Relaxed structures: LaYPS

One point defect at a time was put into LaYPS: S vacancy; Y vacancy; Y interstitial. The perfect cell has 52 atoms. Its lattice was held, and the atoms relaxed.

LaYPS (R3m), relaxed in PBEsol:
{"group": "R3m", "cell": {"a": 4.036, "c": 19.863}, "sites": [["La", "3a", 0, 0, 0.0007], ["P", "3a", 0, 0, 0.2473], ["S", "3a", 0, 0, 0.7581], ["Y", "3a", 0, 0, 0.5042]]}

A neutral S vacancy in LaYPS (R3m), 52-atom cell, relaxed in r2SCAN:
{"group": "R3", "cell": {"a": 14.738, "c": 20.173}, "sites": [["La", "3a", 0, 0, 0.7702], ["La", "9b", 0.0249, 0.5889, 0.4355], ["La", "9b", 0.0517, 0.1809, 0.1028], ["La", "9b", 0.1027, 0.3594, 0.4356], ["La", "9b", 0.1796, 0.1287, 0.4358], ["P", "3a", 0, 0, 0.522], ["P", "9b", 0.0253, 0.5895, 0.1889], ["P", "9b", 0.0512, 0.1789, 0.8563], ["P", "9b", 0.1023, 0.358, 0.1883], ["P", "9b", 0.1792, 0.1279, 0.1886], ["S", "9b", 0.0253, 0.5896, 0.6777], ["S", "9b", 0.0511, 0.1793, 0.3444], ["S", "9b", 0.1021, 0.3586, 0.6776], ["S", "9b", 0.179, 0.1282, 0.6776], ["Y", "3a", 0, 0, 0.2639], ["Y", "9b", 0.0261, 0.5901, 0.9311], ["Y", "9b", 0.0507, 0.1796, 0.5975], ["Y", "9b", 0.1027, 0.3587, 0.9311], ["Y", "9b", 0.183, 0.1307, 0.9308]]}

A neutral S vacancy in LaYPS (R3m), 52-atom cell, relaxed in PBEsol:
{"group": "R3", "cell": {"a": 14.55, "c": 19.863}, "sites": [["La", "3a", 0, 0, 0.6923], ["La", "9b", 0.026, 0.436, 0.3601], ["La", "9b", 0.0509, 0.8714, 0.0265], ["La", "9b", 0.1026, 0.7443, 0.3601], ["La", "9b", 0.1811, 0.0518, 0.359], ["P", "3a", 0, 0, 0.9397], ["P", "9b", 0.0245, 0.4356, 0.6069], ["P", "9b", 0.0513, 0.8721, 0.2731], ["P", "9b", 0.1025, 0.7439, 0.6061], ["P", "9b", 0.1788, 0.0511, 0.6055], ["S", "9b", 0.0256, 0.4357, 0.1171], ["S", "9b", 0.0509, 0.8718, 0.7839], ["S", "9b", 0.1027, 0.7437, 0.117], ["S", "9b", 0.1794, 0.051, 0.1171], ["Y", "3a", 0, 0, 0.1967], ["Y", "9b", 0.0253, 0.4359, 0.8629], ["Y", "9b", 0.0525, 0.8689, 0.5303], ["Y", "9b", 0.1026, 0.7433, 0.8629], ["Y", "9b", 0.1795, 0.0507, 0.8633]]}

A neutral Y vacancy in LaYPS (R3m), 52-atom cell, relaxed in r2SCAN:
{"group": "R3", "cell": {"a": 14.738, "c": 20.173}, "sites": [["La", "3a", 0, 0, 0.3078], ["La", "9b", 0.0287, 0.5922, 0.9737], ["La", "9b", 0.0508, 0.1775, 0.6435], ["La", "9b", 0.1029, 0.3615, 0.9749], ["La", "9b", 0.1778, 0.1272, 0.9717], ["P", "3a", 0, 0, 0.0593], ["P", "9b", 0.0264, 0.5899, 0.7269], ["P", "9b", 0.0521, 0.179, 0.395], ["P", "9b", 0.1029, 0.3594, 0.7268], ["P", "9b", 0.1849, 0.1322, 0.725], ["S", "3a", 0, 0, 0.5504], ["S", "9b", 0.0259, 0.59, 0.2163], ["S", "9b", 0.0535, 0.1879, 0.8855], ["S", "9b", 0.1029, 0.3594, 0.2164], ["S", "9b", 0.1789, 0.1268, 0.2152], ["Y", "9b", 0.0279, 0.5904, 0.4691], ["Y", "9b", 0.0512, 0.179, 0.1356], ["Y", "9b", 0.1047, 0.3613, 0.4696], ["Y", "9b", 0.1797, 0.128, 0.47]]}

A neutral Y vacancy in LaYPS (R3m), 52-atom cell, relaxed in PBEsol:
{"group": "R3", "cell": {"a": 14.55, "c": 19.863}, "sites": [["La", "3a", 0, 0, 0.0775], ["La", "9b", 0.028, 0.4363, 0.7438], ["La", "9b", 0.0507, 0.8727, 0.4134], ["La", "9b", 0.1031, 0.7417, 0.7448], ["La", "9b", 0.1778, 0.0509, 0.7421], ["P", "3a", 0, 0, 0.3254], ["P", "9b", 0.0262, 0.4363, 0.9914], ["P", "9b", 0.0524, 0.8689, 0.659], ["P", "9b", 0.1031, 0.7434, 0.9913], ["P", "9b", 0.1791, 0.0521, 0.9899], ["S", "3a", 0, 0, 0.8342], ["S", "9b", 0.026, 0.4361, 0.5014], ["S", "9b", 0.0521, 0.8729, 0.1692], ["S", "9b", 0.1027, 0.7433, 0.5016], ["S", "9b", 0.1864, 0.0531, 0.4995], ["Y", "9b", 0.0276, 0.4376, 0.2477], ["Y", "9b", 0.0518, 0.872, 0.9139], ["Y", "9b", 0.1039, 0.743, 0.2481], ["Y", "9b", 0.1791, 0.0513, 0.2482]]}

A neutral Y interstitial in LaYPS (R3m), 52-atom cell, relaxed in r2SCAN:
{"group": "R3", "cell": {"a": 14.738, "c": 20.173}, "sites": [["La", "3a", 0, 0, 0.2131], ["La", "9b", 0.0267, 0.5916, 0.8977], ["La", "9b", 0.0522, 0.1839, 0.5662], ["La", "9b", 0.1043, 0.3575, 0.8974], ["La", "9b", 0.1776, 0.1238, 0.8961], ["P", "3a", 0, 0, 0.9825], ["P", "9b", 0.0362, 0.5979, 0.6474], ["P", "9b", 0.0516, 0.1831, 0.3183], ["P", "9b", 0.1013, 0.3605, 0.6505], ["P", "9b", 0.1797, 0.1281, 0.6499], ["S", "3a", 0, 0, 0.4874], ["S", "9b", 0.0203, 0.5875, 0.1403], ["S", "9b", 0.0524, 0.1795, 0.8048], ["S", "9b", 0.0982, 0.3532, 0.141], ["S", "9b", 0.183, 0.1299, 0.1373], ["Y", "3a", 0, 0, 0.3639], ["Y", "3a", 0, 0, 0.725], ["Y", "9b", 0.0259, 0.5865, 0.3919], ["Y", "9b", 0.0501, 0.1756, 0.0586], ["Y", "9b", 0.1026, 0.3609, 0.3936], ["Y", "9b", 0.1784, 0.7287, 0.063]]}

A neutral Y interstitial in LaYPS (R3m), 52-atom cell, relaxed in PBEsol:
{"group": "R3", "cell": {"a": 14.55, "c": 19.863}, "sites": [["La", "3a", 0, 0, 0.3299], ["La", "9b", 0.0237, 0.4377, 0.9794], ["La", "9b", 0.0541, 0.8769, 0.6474], ["La", "9b", 0.1015, 0.7416, 0.9792], ["La", "9b", 0.1843, 0.0524, 0.9774], ["P", "3a", 0, 0, 0.5602], ["P", "9b", 0.0274, 0.4347, 0.2258], ["P", "9b", 0.0517, 0.872, 0.8934], ["P", "9b", 0.1049, 0.7352, 0.2288], ["P", "9b", 0.184, 0.0518, 0.2251], ["S", "3a", 0, 0, 0.0554], ["S", "9b", 0.0195, 0.431, 0.7347], ["S", "9b", 0.0531, 0.8699, 0.4054], ["S", "9b", 0.0994, 0.7464, 0.7356], ["S", "9b", 0.1794, 0.0528, 0.7379], ["Y", "3a", 0, 0, 0.1797], ["Y", "3a", 0, 0, 0.8172], ["Y", "9b", 0.028, 0.4359, 0.4817], ["Y", "9b", 0.0617, 0.8457, 0.1457], ["Y", "9b", 0.1061, 0.7464, 0.4836], ["Y", "9b", 0.1758, 0.0502, 0.4832]]}
